Relaxed structures: KBe2BO3F2

A uniaxial stress strained KBe2BO3F2 along [0001]. Positive strain is tensile. The atoms and the rest of the lattice relaxed, so that the only stress is the imposed one.

KBe2BO3F2 (R-3c), -1.2% uniaxial strain along [0001], relaxed in PBEsol (Quantum ESPRESSO):
{"group": "R-3c", "cell": {"a": 4.434, "c": 37.202}, "sites": [["B", "6a", 0, 0, 0.25], ["Be", "12c", 0, 0, 0.0988], ["F", "12c", 0, 0, 0.1399], ["K", "6b", 0, 0, 0], ["O", "18e", 0, 0.3099, 0.75]]}

KBe2BO3F2 (R-3c), +1.2% uniaxial strain along [0001], relaxed in PBEsol (Quantum ESPRESSO):
{"group": "R-3c", "cell": {"a": 4.428, "c": 38.106}, "sites": [["B", "6a", 0, 0, 0.25], ["Be", "12c", 0, 0, 0.0985], ["F", "12c", 0, 0, 0.1387], ["K", "6b", 0, 0, 0], ["O", "18e", 0, 0.3101, 0.25]]}

KBe2BO3F2 (R-3c), +2.4% uniaxial strain along [0001], relaxed in PBEsol (Quantum ESPRESSO):
{"group": "R-3c", "cell": {"a": 4.425, "c": 38.558}, "sites": [["B", "6a", 0, 0, 0.25], ["Be", "12c", 0, 0, 0.0984], ["F", "12c", 0, 0, 0.1382], ["K", "6b", 0, 0, 0], ["O", "18e", 0, 0.3103, 0.25]]}

KBe2BO3F2 (R-3c), +2.4% uniaxial strain along [0001], relaxed in r2SCAN (VASP):
{"group": "R-3c", "cell": {"a": 4.423, "c": 37.707}, "sites": [["B", "6a", 0, 0, 0.25], ["Be", "12c", 0, 0, 0.0986], ["F", "12c", 0, 0, 0.1392], ["K", "6b", 0, 0, 0], ["O", "18e", 0, 0.3098, 0.25]]}

KBe2BO3F2 (R-3c), +2.4% uniaxial strain along [0001], other dimensions held, relaxed in PBEsol (Quantum ESPRESSO):
{"group": "R-3c", "cell": {"a": 4.431, "c": 38.558}, "sites": [["B", "6a", 0, 0, 0.25], ["Be", "12c", 0, 0, 0.0983], ["F", "12c", 0, 0, 0.1382], ["K", "6b", 0, 0, 0], ["O", "18e", 0, 0.31, 0.75]]}
